Crystal record: TaNbWMo (I4/mmm)

This crystal was built from Ta2WMo (P4/mmm) by replacing 50% of the Ta by Nb in an ordered pattern.

r2SCAN: meta-GGA DFT (our DFT code), gave the structure
HSE06: hybrid DFT (our DFT code), relaxed for itself
PBEsol: plane-wave DFT (our DFT code), relaxed for itself
MACE-MPA-0: machine-learned potential, relaxed for itself

Computing times, on virtual CPUs of a shared AMD EPYC server
Method | k-points | One run
r2SCAN (our DFT code) | 9×9×9 | 73 s on 1 CPU
r2SCAN (VASP) | 9×9×9 | not given
PBEsol (our DFT code) | 9×9×9 | 48 s on 1 CPU
OFR2 (VASP) | 9×9×9 | not given
r2SCAN+SOC (our DFT code) | 9×9×9 | 85 s on 2 CPUs
HSE06 (our DFT code) | 7×7×7 | 40 s on 8 CPUs
HSE12s (our DFT code) | 7×7×7 | 42 s on 8 CPUs
MACE-MPA-0 | n/a | under 1 s on 1 CPU
One run is the wall time to compute the 8-atom cell from scratch, at fixed geometry with those k-points, plus any analysis of its bands, orbitals and charges, which differs between methods.

HSE06 tends to make a metal's bands too wide and its moments too large, so a GGA is often nearer to measurement. The density of states is a broadened average over interpolated bands, and can be 20% or more from the value at the Fermi level itself.

Property | r2SCAN | HSE06 | PBEsol | MACE-MPA-0
Formation energy (eV/atom) | −0.117 | −0.121 | −0.118 | −0.111
Volume per atom (Å³) | 16.72 | 16.57 | 16.40 | 17.01
Bulk modulus (GPa) | n/a | 250 | 249 | 274
Density of states within 0.4 eV of E_F (states/eV per atom) | 0.72 | 0.63 | 0.70 | n/a
Shear modulus (GPa) | n/a | n/a | 91 | 82
Debye temperature from elasticity (K) | n/a | n/a | 335 | 322

It has no band gap in r2SCAN. It has none in HSE06 or HSE12s either.

A sample of this composition has been made, with a cell that fits Im-3m (Senkov et al., 2011).

At 0 K, r2SCAN finds no imaginary vibration at the zone centre.

data_TaNbWMo
_symmetry_space_group_name_H-M 'I4/mmm'
_symmetry_Int_Tables_number 139
_cell_length_a 4.555
_cell_length_b 4.555
_cell_length_c 12.891
_cell_angle_alpha 90
_cell_angle_beta 90
_cell_angle_gamma 90
loop_
_atom_site_label
_atom_site_fract_x
_atom_site_fract_y
_atom_site_fract_z
Mo1 0 0.5 0.25
Nb1 0 0 0.1263
Ta1 0 0 0.3751
W1 0 0.5 0